Tetragonal MgLa2GaN from first principles

This crystal was derived from MgLa2InN (P4/mmm) by replacing In by Ga.

PBEsol: plane-wave DFT (our DFT code), gave the structure
HSE06: hybrid DFT (our DFT code), relaxed for itself
SevenNet-l3i5: machine-learned potential, relaxed for itself
r2SCAN-L: meta-GGA DFT (VASP), relaxed for itself

Computing times, on virtual CPUs of a shared AMD EPYC server
Method | k-points | One run
PBEsol (our DFT code) | 8×8×9 | 20 s on 1 CPU
r2SCAN-L (VASP) | 8×8×9 | not given
r2SCAN (VASP) | 8×8×9 | not given
HSE06 (our DFT code) | 7×7×7 | 34 s on 4 CPUs
SevenNet-l3i5 | n/a | under 1 s on 1 CPU
One run is the wall time to compute the 5-atom cell from scratch, at fixed geometry with those k-points, plus any analysis of its bands, orbitals and charges, which differs between methods.

HSE06 tends to make a metal's bands too wide and its moments too large, so a GGA is often nearer to measurement. r2SCAN-L is an orbital-free form of r2SCAN, which takes the density's Laplacian in place of the kinetic energy density. The density of states is a broadened average over interpolated bands, and can be 20% or more from the value at the Fermi level itself.

The crystal is tetragonal (P4/mmm). Its primitive cell in extended XYZ format, in Å:
5
Lattice="5.0589 0 0 0 5.0589 0 0 0 4.3022" pbc="T T T"
N 0 0 2.151
Mg 0 0 0
Ga 2.529 2.529 0
La 0 2.529 2.151
La 2.529 0 2.151

Property | PBEsol | HSE06 | SevenNet-l3i5 | r2SCAN-L
Formation energy (eV/atom) | −0.763 | −0.796 | −0.760 | −0.835
Volume per atom (Å³) | 22.02 | 22.69 | 22.89 | 22.58
Bulk modulus (GPa) | 75 | 75 | 68 | n/a
Density of states at E_F (states/eV per atom) | 0.42 | 0.20 | n/a | 0.35
Shear modulus (GPa) | 47 | 51 | 28 | n/a
Debye temperature from elasticity (K) | 333 | 349 | 261 | n/a
Highest phonon at Γ (cm⁻¹) | 456 | 461 | 401 | n/a

It has no band gap in PBEsol, and the states at the Fermi level are mainly La d and Ga p. It has none in HSE06 either.

At 0 K, PBEsol finds no imaginary vibration at the zone centre, though SevenNet-l3i5 finds it unstable, with imaginary vibration at the zone centre (down to 49i cm⁻¹).